Crystal record: Li2MnCu2O4 (Cmcm)

The starting structure is that of Li4TiO4 (Cmcm), with Ti replaced by Mn, and the Li on one of its sites replaced by Cu.

VASP relaxed the atoms and the lattice in PBE+U, with PBE PAW potentials (Li_sv, O, Mn_pv, Cu), a 520 eV cutoff, Gaussian smearing of 0.05 eV, U = 3.9 eV on Mn d and 4×4×4 k-points along the computed cell's own vectors. r2SCAN was run once at that geometry, with no U, from the same starting spins. The spins are collinear and spin–orbit coupling is left out, so no moment has an orbital part. An atom's moment is the part within a sphere round it, so the atoms' moments needn't add up to the cell's. In a test, such moments on V to Ni lay typically 0.2 to 0.4 μB from measured ordered moments. In a test, a search of spin orders like the one below ended with antiparallel spins for three in four known antiferromagnets, and with parallel ones for seven in eight ferromagnets.

Computing times, on virtual CPUs of a shared server
Method | k-points | Work | Runs | Total CPU time
PBE+U (VASP) | 4×4×4 | 1 cell of 18 atoms, relaxed | 6 | 1.7 h
r2SCAN (VASP) | 4×4×4 | 1 cell of 18 atoms, fixed geometry | 1 | 32 min
A total includes any relaxation, mostly from another method's geometry, and further runs for band edges, spin states, other properties or references, whose cells and meshes can differ.

In a metal, r2SCAN tends to overstate moments. The PBE+U formation energy is against the pure elements, each relaxed by the same method but with no U on Mn. It includes the fitted corrections of Wang et al. (2021) that the Materials Project uses: −0.687 eV for each O and −1.668 eV for each Mn. In a test on known compounds, such values lay typically 0.05 eV per atom from measured enthalpies, and over 0.18 in one case of ten. It doesn't show whether the crystal is stable against other compounds.

Property | Method and value
Net spin moment of the 18-atom cell | PBE+U gives 6.00 μB, r2SCAN gives 9.97 μB
Formation energy | PBE+U gives −1.505 eV/atom
Volume | PBE+U gives 10.79 Å³ per atom

In PBE+U the state given has antiparallel spins that don't cancel, and no gap or one of under 0.1 eV. Its spins started with sizes of 5 μB on Mn and 1 μB on Cu. The crystal was first relaxed from a start with parallel spins, and two other patterns of signs were then tried at that geometry. The first state is the one given. The nearest other had antiparallel spins that cancel, and lay 38 meV per atom of Cu or Mn above it. An order that wasn't tried may lie lower. The relaxation kept the symmetry of the atoms and their starting spins. Any distortions of under 0.02 Å were then averaged out. r2SCAN reached another spin state than PBE+U did.

The crystal is orthorhombic (Cmcm). Its 18-atom cell in extended XYZ format, in Å:
18
Lattice="4.3082 -3.4963 0 4.3082 3.4963 0 0 0 6.4441" pbc="T T T"
Li 3.077 1.465 1.611
Li 5.539 -1.465 4.833
Li 5.539 1.465 1.611
Li 3.077 -1.465 4.833
O 2.504 -0.452 1.611
O 6.112 0.452 4.833
O 4.308 -1.985 6.265
O 4.308 1.985 3.043
O 4.308 -1.985 3.401
O 4.308 1.985 0.179
O 6.112 -0.452 1.611
O 2.504 0.452 4.833
Mn 4.308 -1.266 1.611
Mn 4.308 1.266 4.833
Cu 1.396 0 0
Cu 7.22 0 3.222
Cu 7.22 0 0
Cu 1.396 0 3.222

Spin moments in μB, in the same order of atoms:
PBE+U: 0.00 0.00 0.00 0.00 −0.11 −0.11 −0.09 −0.09 −0.09 −0.09 −0.11 −0.11 3.99 3.99 −0.37 −0.37 −0.37 −0.37
r2SCAN: 0.00 0.00 0.00 0.00 0.10 0.10 0.08 0.08 0.08 0.08 0.10 0.10 3.70 3.70 0.35 0.35 0.35 0.35